Tetragonal Ru4CuAl5 from first principles

The starting structure is that of RuAl (Pm-3m), with 1/5 of the Ru replaced by Cu in one ordered arrangement.

How was it computed?
The geometry is from r2SCAN (our DFT code, 500 eV cutoff) under symmetry constraints. Single-point runs followed with the hybrid HSE06 (our DFT code). Values from PBEsol (our DFT code) and the machine-learned potential SevenNet-0 follow a separate relaxation.

Computing times, on virtual CPUs of a shared AMD EPYC server
Method | k-points | One run
r2SCAN (our DFT code) | 5×5×11 | 42 s on 1 CPU
r2SCAN (VASP) | 5×5×11 | not given
PBEsol (our DFT code) | 5×5×11 | 26 s on 1 CPU
r2SCAN+SOC (our DFT code) | 5×5×11 | 96 s on 1 CPU
HSE06 (our DFT code) | 5×5×10 | 64 s on 4 CPUs
SevenNet-0 | n/a | under 1 s on 1 CPU
One run is the wall time to compute the 10-atom cell from scratch, at fixed geometry with those k-points, plus any analysis of its bands, orbitals and charges, which differs between methods.

HSE06 tends to make a metal's bands too wide and its moments too large, so a GGA is often nearer to measurement. The density of states is a broadened average over interpolated bands, and can be 20% or more from the value at the Fermi level itself.

Where are the atoms?
{"space_group": "P4/m (No. 83)", "abc_angstrom": [6.59, 6.59, 3.047], "angles": [90, 90, 90], "sites": [["Al", "4j", 0.3979, 0.1818, 0], ["Al", "1a", 0, 0, 0], ["Cu", "1d", 0.5, 0.5, 0.5], ["Ru", "4k", 0.1185, 0.3021, 0.5]]}

What does the calculation predict?
Property | r2SCAN | HSE06 | PBEsol | SevenNet-0
Formation energy (eV/atom) | −0.728 | n/a | −0.641 | −0.667
Volume per atom (Å³) | 13.23 | n/a | 13.15 | 13.37
Bulk modulus (GPa) | n/a | n/a | 198 | 162
Density of states at E_F (states/eV per atom) | 0.27 | 0.21 | 0.35 | n/a
Shear modulus (GPa) | n/a | n/a | 115 | 52
Debye temperature from elasticity (K) | n/a | n/a | 544 | 373
Highest phonon at Γ (cm⁻¹) | n/a | n/a | 418 | 352

It has no band gap in r2SCAN, and the states at the Fermi level are mainly Ru d. It has none in HSE06 either.

What is known of its stability?
At 0 K, PBEsol finds no imaginary vibration at the zone centre.